Relaxed structures: WTiSe3Te

Biaxial strain was applied to WTiSe3Te in the (0001) plane. Positive strain is tensile. The atoms and the rest of the lattice relaxed, so that the only stress is the imposed one.

WTiSe3Te (P3m1), relaxed in rVV10 (our DFT code):
{"group": "P3m1", "cell": {"a": 3.462, "c": 26.786}, "sites": [["Se", "1a", 0, 0, 0.1833], ["Se", "1a", 0, 0, 0.307], ["Se", "1b", "1/3", "2/3", 0.0651], ["Se", "1b", "1/3", "2/3", 0.4251], ["Se", "1b", "1/3", "2/3", 0.5476], ["Se", "1b", "1/3", "2/3", 0.9413], ["Te", "1a", 0, 0, 0.6716], ["Te", "1a", 0, 0, 0.8157], ["Ti", "1a", 0, 0, 0.4862], ["Ti", "1b", "1/3", "2/3", 0.7435], ["W", "1a", 0, 0, 0.0032], ["W", "1b", "1/3", "2/3", 0.2451]]}

WTiSe3Te (P3m1), relaxed in rev-vdW-DF2 (CP2K):
{"group": "P3m1", "cell": {"a": 3.431, "c": 26.803}, "sites": [["Se", "1a", 0, 0, 0.184], ["Se", "1a", 0, 0, 0.307], ["Se", "1b", "1/3", "2/3", 0.0649], ["Se", "1b", "1/3", "2/3", 0.4254], ["Se", "1b", "1/3", "2/3", 0.5472], ["Se", "1b", "1/3", "2/3", 0.9419], ["Te", "1a", 0, 0, 0.6712], ["Te", "1a", 0, 0, 0.8151], ["Ti", "1a", 0, 0, 0.4861], ["Ti", "1b", "1/3", "2/3", 0.743], ["W", "1a", 0, 0, 0.0034], ["W", "1b", "1/3", "2/3", 0.2455]]}

WTiSe3Te (P3m1), -1.5% biaxial strain in the (0001) plane, relaxed in rVV10 (our DFT code):
{"group": "P3m1", "cell": {"a": 3.41, "c": 27.009}, "sites": [["Se", "1a", 0, 0, 0.1833], ["Se", "1a", 0, 0, 0.3073], ["Se", "1b", "1/3", "2/3", 0.0656], ["Se", "1b", "1/3", "2/3", 0.4248], ["Se", "1b", "1/3", "2/3", 0.5473], ["Se", "1b", "1/3", "2/3", 0.9415], ["Te", "1a", 0, 0, 0.6706], ["Te", "1a", 0, 0, 0.8162], ["Ti", "1a", 0, 0, 0.4858], ["Ti", "1b", "1/3", "2/3", 0.7434], ["W", "1a", 0, 0, 0.0035], ["W", "1b", "1/3", "2/3", 0.2453]]}

WTiSe3Te (P3m1), -1.5% biaxial strain in the (0001) plane, relaxed in r2SCAN+D3(BJ) (our DFT code):
{"group": "P3m1", "cell": {"a": 3.359, "c": 26.717}, "sites": [["Se", "1a", 0, 0, 0.1839], ["Se", "1a", 0, 0, 0.3068], ["Se", "1b", "1/3", "2/3", 0.0642], ["Se", "1b", "1/3", "2/3", 0.4259], ["Se", "1b", "1/3", "2/3", 0.5477], ["Se", "1b", "1/3", "2/3", 0.9412], ["Te", "1a", 0, 0, 0.6716], ["Te", "1a", 0, 0, 0.8154], ["Ti", "1a", 0, 0, 0.4866], ["Ti", "1b", "1/3", "2/3", 0.7434], ["W", "1a", 0, 0, 0.0027], ["W", "1b", "1/3", "2/3", 0.2453]]}

WTiSe3Te (P3m1), -1.5% biaxial strain in the (0001) plane, relaxed in HSE06+D3(BJ) (our DFT code):
{"group": "P3m1", "cell": {"a": 3.291, "c": 25.642}, "sites": [["Se", "1a", 0, 0, 0.1807], ["Se", "1a", 0, 0, 0.3093], ["Se", "1b", "1/3", "2/3", 0.0664], ["Se", "1b", "1/3", "2/3", 0.424], ["Se", "1b", "1/3", "2/3", 0.5505], ["Se", "1b", "1/3", "2/3", 0.9378], ["Te", "1a", 0, 0, 0.6692], ["Te", "1a", 0, 0, 0.8186], ["Ti", "1a", 0, 0, 0.487], ["Ti", "1b", "1/3", "2/3", 0.744], ["W", "1a", 0, 0, 0.0021], ["W", "1b", "1/3", "2/3", 0.245]]}

WTiSe3Te (P3m1), -1.5% biaxial strain in the (0001) plane, relaxed in rev-vdW-DF2 (CP2K):
{"group": "P3m1", "cell": {"a": 3.38, "c": 27.02}, "sites": [["Se", "1a", 0, 0, 0.184], ["Se", "1a", 0, 0, 0.3073], ["Se", "1b", "1/3", "2/3", 0.0654], ["Se", "1b", "1/3", "2/3", 0.4249], ["Se", "1b", "1/3", "2/3", 0.5468], ["Se", "1b", "1/3", "2/3", 0.9421], ["Te", "1a", 0, 0, 0.6703], ["Te", "1a", 0, 0, 0.8159], ["Ti", "1a", 0, 0, 0.4856], ["Ti", "1b", "1/3", "2/3", 0.743], ["W", "1a", 0, 0, 0.0038], ["W", "1b", "1/3", "2/3", 0.2457]]}

WTiSe3Te (P3m1), -3% biaxial strain in the (0001) plane, relaxed in rVV10 (our DFT code):
{"group": "P3m1", "cell": {"a": 3.358, "c": 27.324}, "sites": [["Se", "1a", 0, 0, 0.1833], ["Se", "1a", 0, 0, 0.3072], ["Se", "1b", "1/3", "2/3", 0.0664], ["Se", "1b", "1/3", "2/3", 0.4241], ["Se", "1b", "1/3", "2/3", 0.5463], ["Se", "1b", "1/3", "2/3", 0.9424], ["Te", "1a", 0, 0, 0.6695], ["Te", "1a", 0, 0, 0.8173], ["Ti", "1a", 0, 0, 0.485], ["Ti", "1b", "1/3", "2/3", 0.7436], ["W", "1a", 0, 0, 0.0044], ["W", "1b", "1/3", "2/3", 0.2452]]}

WTiSe3Te (P3m1), -3% biaxial strain in the (0001) plane, relaxed in r2SCAN+D3(BJ) (our DFT code):
{"group": "P3m1", "cell": {"a": 3.308, "c": 27.023}, "sites": [["Se", "1a", 0, 0, 0.1839], ["Se", "1a", 0, 0, 0.3068], ["Se", "1b", "1/3", "2/3", 0.0652], ["Se", "1b", "1/3", "2/3", 0.425], ["Se", "1b", "1/3", "2/3", 0.5464], ["Se", "1b", "1/3", "2/3", 0.9424], ["Te", "1a", 0, 0, 0.6702], ["Te", "1a", 0, 0, 0.8166], ["Ti", "1a", 0, 0, 0.4855], ["Ti", "1b", "1/3", "2/3", 0.7436], ["W", "1a", 0, 0, 0.0038], ["W", "1b", "1/3", "2/3", 0.2453]]}

WTiSe3Te (P3m1), -3% biaxial strain in the (0001) plane, relaxed in HSE06+D3(BJ) (our DFT code):
{"group": "P3m1", "cell": {"a": 3.241, "c": 25.951}, "sites": [["Se", "1a", 0, 0, 0.1806], ["Se", "1a", 0, 0, 0.3091], ["Se", "1b", "1/3", "2/3", 0.0679], ["Se", "1b", "1/3", "2/3", 0.4226], ["Se", "1b", "1/3", "2/3", 0.5488], ["Se", "1b", "1/3", "2/3", 0.9394], ["Te", "1a", 0, 0, 0.6675], ["Te", "1a", 0, 0, 0.8202], ["Ti", "1a", 0, 0, 0.4855], ["Ti", "1b", "1/3", "2/3", 0.7447], ["W", "1a", 0, 0, 0.0037], ["W", "1b", "1/3", "2/3", 0.2448]]}

WTiSe3Te (P3m1), -3% biaxial strain in the (0001) plane, relaxed in rev-vdW-DF2 (CP2K):
{"group": "P3m1", "cell": {"a": 3.328, "c": 27.328}, "sites": [["Se", "1a", 0, 0, 0.1841], ["Se", "1a", 0, 0, 0.3073], ["Se", "1b", "1/3", "2/3", 0.0659], ["Se", "1b", "1/3", "2/3", 0.4244], ["Se", "1b", "1/3", "2/3", 0.5461], ["Se", "1b", "1/3", "2/3", 0.9426], ["Te", "1a", 0, 0, 0.6693], ["Te", "1a", 0, 0, 0.8169], ["Ti", "1a", 0, 0, 0.4851], ["Ti", "1b", "1/3", "2/3", 0.7433], ["W", "1a", 0, 0, 0.0042], ["W", "1b", "1/3", "2/3", 0.2457]]}

WTiSe3Te (P3m1), -4.5% biaxial strain in the (0001) plane, relaxed in rVV10 (our DFT code):
{"group": "P3m1", "cell": {"a": 3.307, "c": 27.607}, "sites": [["Se", "1a", 0, 0, 0.1832], ["Se", "1a", 0, 0, 0.3073], ["Se", "1b", "1/3", "2/3", 0.067], ["Se", "1b", "1/3", "2/3", 0.4236], ["Se", "1b", "1/3", "2/3", 0.5458], ["Se", "1b", "1/3", "2/3", 0.9429], ["Te", "1a", 0, 0, 0.6683], ["Te", "1a", 0, 0, 0.8184], ["Ti", "1a", 0, 0, 0.4845], ["Ti", "1b", "1/3", "2/3", 0.7436], ["W", "1a", 0, 0, 0.0049], ["W", "1b", "1/3", "2/3", 0.2452]]}

WTiSe3Te (P3m1), -4.5% biaxial strain in the (0001) plane, relaxed in r2SCAN+D3(BJ) (our DFT code):
{"group": "P3m1", "cell": {"a": 3.257, "c": 27.261}, "sites": [["Se", "1a", 0, 0, 0.1838], ["Se", "1a", 0, 0, 0.307], ["Se", "1b", "1/3", "2/3", 0.0661], ["Se", "1b", "1/3", "2/3", 0.4245], ["Se", "1b", "1/3", "2/3", 0.5459], ["Se", "1b", "1/3", "2/3", 0.9429], ["Te", "1a", 0, 0, 0.6687], ["Te", "1a", 0, 0, 0.8176], ["Ti", "1a", 0, 0, 0.485], ["Ti", "1b", "1/3", "2/3", 0.7434], ["W", "1a", 0, 0, 0.0045], ["W", "1b", "1/3", "2/3", 0.2453]]}

WTiSe3Te (P3m1), -4.5% biaxial strain in the (0001) plane, relaxed in HSE06+D3(BJ) (our DFT code):
{"group": "P3m1", "cell": {"a": 3.191, "c": 26.135}, "sites": [["Se", "1a", 0, 0, 0.1807], ["Se", "1a", 0, 0, 0.3096], ["Se", "1b", "1/3", "2/3", 0.0689], ["Se", "1b", "1/3", "2/3", 0.4222], ["Se", "1b", "1/3", "2/3", 0.5485], ["Se", "1b", "1/3", "2/3", 0.9399], ["Te", "1a", 0, 0, 0.6652], ["Te", "1a", 0, 0, 0.8215], ["Ti", "1a", 0, 0, 0.4851], ["Ti", "1b", "1/3", "2/3", 0.7436], ["W", "1a", 0, 0, 0.0044], ["W", "1b", "1/3", "2/3", 0.2451]]}

WTiSe3Te (P3m1), -4.5% biaxial strain in the (0001) plane, relaxed in rev-vdW-DF2 (CP2K):
{"group": "P3m1", "cell": {"a": 3.277, "c": 27.585}, "sites": [["Se", "1a", 0, 0, 0.184], ["Se", "1a", 0, 0, 0.3075], ["Se", "1b", "1/3", "2/3", 0.0662], ["Se", "1b", "1/3", "2/3", 0.4241], ["Se", "1b", "1/3", "2/3", 0.5459], ["Se", "1b", "1/3", "2/3", 0.9427], ["Te", "1a", 0, 0, 0.6681], ["Te", "1a", 0, 0, 0.818], ["Ti", "1a", 0, 0, 0.4848], ["Ti", "1b", "1/3", "2/3", 0.7433], ["W", "1a", 0, 0, 0.0044], ["W", "1b", "1/3", "2/3", 0.2458]]}

WTiSe3Te (P3m1), -4.5% biaxial strain in the (0001) plane, other dimensions held, relaxed in rVV10 (our DFT code):
{"group": "P3m1", "cell": {"a": 3.307, "c": 26.787}, "sites": [["Se", "1a", 0, 0, 0.1816], ["Se", "1a", 0, 0, 0.309], ["Se", "1b", "1/3", "2/3", 0.0685], ["Se", "1b", "1/3", "2/3", 0.4222], ["Se", "1b", "1/3", "2/3", 0.5474], ["Se", "1b", "1/3", "2/3", 0.941], ["Te", "1a", 0, 0, 0.6669], ["Te", "1a", 0, 0, 0.8198], ["Ti", "1a", 0, 0, 0.4846], ["Ti", "1b", "1/3", "2/3", 0.7437], ["W", "1a", 0, 0, 0.0047], ["W", "1b", "1/3", "2/3", 0.2453]]}

WTiSe3Te (P3m1), -4.5% biaxial strain in the (0001) plane, other dimensions held, relaxed in r2SCAN+D3(BJ) (our DFT code):
{"group": "P3m1", "cell": {"a": 3.257, "c": 26.557}, "sites": [["Se", "1a", 0, 0, 0.1822], ["Se", "1a", 0, 0, 0.3083], ["Se", "1b", "1/3", "2/3", 0.0676], ["Se", "1b", "1/3", "2/3", 0.423], ["Se", "1b", "1/3", "2/3", 0.5472], ["Se", "1b", "1/3", "2/3", 0.9415], ["Te", "1a", 0, 0, 0.6675], ["Te", "1a", 0, 0, 0.8192], ["Ti", "1a", 0, 0, 0.4849], ["Ti", "1b", "1/3", "2/3", 0.7437], ["W", "1a", 0, 0, 0.0045], ["W", "1b", "1/3", "2/3", 0.2452]]}

WTiSe3Te (P3m1), -4.5% biaxial strain in the (0001) plane, other dimensions held, relaxed in HSE06+D3(BJ) (our DFT code):
{"group": "P3m1", "cell": {"a": 3.191, "c": 25.499}, "sites": [["Se", "1a", 0, 0, 0.1791], ["Se", "1a", 0, 0, 0.3108], ["Se", "1b", "1/3", "2/3", 0.0702], ["Se", "1b", "1/3", "2/3", 0.4209], ["Se", "1b", "1/3", "2/3", 0.5497], ["Se", "1b", "1/3", "2/3", 0.9384], ["Te", "1a", 0, 0, 0.6648], ["Te", "1a", 0, 0, 0.8225], ["Ti", "1a", 0, 0, 0.4851], ["Ti", "1b", "1/3", "2/3", 0.744], ["W", "1a", 0, 0, 0.0043], ["W", "1b", "1/3", "2/3", 0.2449]]}

WTiSe3Te (P3m1), -4.5% biaxial strain in the (0001) plane, other dimensions held, relaxed in rev-vdW-DF2 (CP2K):
{"group": "P3m1", "cell": {"a": 3.277, "c": 26.799}, "sites": [["Se", "1a", 0, 0, 0.182], ["Se", "1a", 0, 0, 0.3087], ["Se", "1b", "1/3", "2/3", 0.0682], ["Se", "1b", "1/3", "2/3", 0.4223], ["Se", "1b", "1/3", "2/3", 0.5471], ["Se", "1b", "1/3", "2/3", 0.9415], ["Te", "1a", 0, 0, 0.6668], ["Te", "1a", 0, 0, 0.8197], ["Ti", "1a", 0, 0, 0.4845], ["Ti", "1b", "1/3", "2/3", 0.7435], ["W", "1a", 0, 0, 0.0049], ["W", "1b", "1/3", "2/3", 0.2454]]}
